Relaxed structures: Pd2GeBi

A uniaxial stress strained Pd2GeBi along [100]. Positive strain is tensile. Indices refer to the conventional cell of the ordered crystal (Cm). The atoms and the rest of the lattice relaxed, so that the only stress is the imposed one.

Pd2GeBi (Cm), -1% uniaxial strain along [100], relaxed in PBE (Quantum ESPRESSO):
{"group": "Cm", "cell": {"a": 6.983, "b": 8.548, "c": 5.437, "beta": 107.12}, "sites": [["Bi", "4b", 0.2178, 0.2838, 0.4194], ["Ge", "2a", 0.3598, 0, 0.9732], ["Ge", "2a", 0.3837, 0.5, 0.9912], ["Pd", "2a", 0.044, 0, 0.563], ["Pd", "2a", 0.4317, 0, 0.4984], ["Pd", "4b", 0.0881, 0.2685, 0.8857]]}

Pd2GeBi (Cm), -0.5% uniaxial strain along [100], relaxed in PBE (Quantum ESPRESSO):
{"group": "Cm", "cell": {"a": 7.018, "b": 8.529, "c": 5.434, "beta": 107.37}, "sites": [["Bi", "4b", 0.2174, 0.2848, 0.4203], ["Ge", "2a", 0.3595, 0, 0.9723], ["Ge", "2a", 0.3868, 0.5, 0.9952], ["Pd", "2a", 0.0446, 0, 0.5607], ["Pd", "2a", 0.4301, 0, 0.4963], ["Pd", "4b", 0.0876, 0.2687, 0.8854]]}

Pd2GeBi (Cm), +0.5% uniaxial strain along [100], relaxed in PBE (Quantum ESPRESSO):
{"group": "Cm", "cell": {"a": 7.088, "b": 8.501, "c": 5.421, "beta": 107.8}, "sites": [["Bi", "4b", 0.2168, 0.2863, 0.4223], ["Ge", "2a", 0.3595, 0, 0.9705], ["Ge", "2a", 0.3927, 0.5, 0.0014], ["Pd", "2a", 0.0456, 0, 0.557], ["Pd", "2a", 0.4274, 0, 0.4926], ["Pd", "4b", 0.086, 0.2687, 0.8849]]}

Pd2GeBi (Cm), +1% uniaxial strain along [100], relaxed in PBE (Quantum ESPRESSO):
{"group": "Cm", "cell": {"a": 7.124, "b": 8.479, "c": 5.419, "beta": 107.93}, "sites": [["Bi", "4b", 0.2164, 0.2871, 0.4228], ["Ge", "2a", 0.3593, 0, 0.9697], ["Ge", "2a", 0.3962, 0.5, 0.0043], ["Pd", "2a", 0.0461, 0, 0.5557], ["Pd", "2a", 0.426, 0, 0.491], ["Pd", "4b", 0.0853, 0.2688, 0.8848]]}

Pd2GeBi (Cm), +1% uniaxial strain along [100], other dimensions held, relaxed in PBE (Quantum ESPRESSO):
{"group": "Cm", "cell": {"a": 7.124, "b": 8.514, "c": 5.432, "beta": 107.76}, "sites": [["Bi", "4b", 0.2167, 0.2865, 0.4228], ["Ge", "2a", 0.3599, 0, 0.9692], ["Ge", "2a", 0.394, 0.5, 0.0021], ["Pd", "2a", 0.0459, 0, 0.5585], ["Pd", "2a", 0.4261, 0, 0.491], ["Pd", "4b", 0.0859, 0.2698, 0.8848]]}
